Relaxed structures: GeBiSb3Te7

In GeBiSb3Te7, every Te atom was replaced by S or Se. Each began in the structure of GeBiSb3Te7, and the atoms and the lattice relaxed within its symmetry.

GeBiSb3Te7 (P3m1), relaxed in r2SCAN+rVV10 (our DFT code):
{"group": "P3m1", "cell": {"a": 4.292, "c": 24.16}, "sites": [["Bi", "1c", "2/3", "1/3", 0.9174], ["Ge", "1a", 0, 0, 0.4992], ["Sb", "1b", "1/3", "2/3", 0.0854], ["Sb", "1b", "1/3", "2/3", 0.3477], ["Sb", "1c", "2/3", "1/3", 0.6507], ["Te", "1a", 0, 0, 0.0037], ["Te", "1a", 0, 0, 0.2778], ["Te", "1a", 0, 0, 0.7205], ["Te", "1b", "1/3", "2/3", 0.5681], ["Te", "1b", "1/3", "2/3", 0.844], ["Te", "1c", "2/3", "1/3", 0.1553], ["Te", "1c", "2/3", "1/3", 0.4301]]}

GeBiSb3S7 (P3m1), relaxed in r2SCAN+rVV10 (our DFT code):
{"group": "P3m1", "cell": {"a": 3.903, "c": 21.744}, "sites": [["Bi", "1c", "2/3", "1/3", 0.9159], ["Ge", "1a", 0, 0, 0.4993], ["S", "1a", 0, 0, 0.0037], ["S", "1a", 0, 0, 0.281], ["S", "1a", 0, 0, 0.7175], ["S", "1b", "1/3", "2/3", 0.5689], ["S", "1b", "1/3", "2/3", 0.8468], ["S", "1c", "2/3", "1/3", 0.1518], ["S", "1c", "2/3", "1/3", 0.4296], ["Sb", "1b", "1/3", "2/3", 0.0868], ["Sb", "1b", "1/3", "2/3", 0.346], ["Sb", "1c", "2/3", "1/3", 0.6527]]}

GeBiSb3S7 (P3m1), relaxed in LDA (VASP):
{"group": "P3m1", "cell": {"a": 3.866, "c": 20.91}, "sites": [["Bi", "1c", "2/3", "1/3", 0.9139], ["Ge", "1a", 0, 0, 0.4994], ["S", "1a", 0, 0, 0.0041], ["S", "1a", 0, 0, 0.2743], ["S", "1a", 0, 0, 0.7243], ["S", "1b", "1/3", "2/3", 0.5706], ["S", "1b", "1/3", "2/3", 0.8409], ["S", "1c", "2/3", "1/3", 0.1571], ["S", "1c", "2/3", "1/3", 0.428], ["Sb", "1b", "1/3", "2/3", 0.0888], ["Sb", "1b", "1/3", "2/3", 0.3427], ["Sb", "1c", "2/3", "1/3", 0.656]]}

GeBiSb3Se7 (P3m1), relaxed in r2SCAN+rVV10 (our DFT code):
{"group": "P3m1", "cell": {"a": 4.041, "c": 22.609}, "sites": [["Bi", "1c", "2/3", "1/3", 0.9161], ["Ge", "1a", 0, 0, 0.4993], ["Sb", "1b", "1/3", "2/3", 0.0864], ["Sb", "1b", "1/3", "2/3", 0.346], ["Sb", "1c", "2/3", "1/3", 0.6527], ["Se", "1a", 0, 0, 0.0035], ["Se", "1a", 0, 0, 0.2782], ["Se", "1a", 0, 0, 0.7203], ["Se", "1b", "1/3", "2/3", 0.569], ["Se", "1b", "1/3", "2/3", 0.8447], ["Se", "1c", "2/3", "1/3", 0.1542], ["Se", "1c", "2/3", "1/3", 0.4295]]}

GeBiSb3Se7 (P3m1), relaxed in LDA (VASP):
{"group": "P3m1", "cell": {"a": 4.008, "c": 21.641}, "sites": [["Bi", "1c", "2/3", "1/3", 0.9138], ["Ge", "1a", 0, 0, 0.4993], ["Sb", "1b", "1/3", "2/3", 0.0888], ["Sb", "1b", "1/3", "2/3", 0.342], ["Sb", "1c", "2/3", "1/3", 0.6566], ["Se", "1a", 0, 0, 0.0039], ["Se", "1a", 0, 0, 0.2705], ["Se", "1a", 0, 0, 0.728], ["Se", "1b", "1/3", "2/3", 0.5709], ["Se", "1b", "1/3", "2/3", 0.8382], ["Se", "1c", "2/3", "1/3", 0.1604], ["Se", "1c", "2/3", "1/3", 0.4276]]}
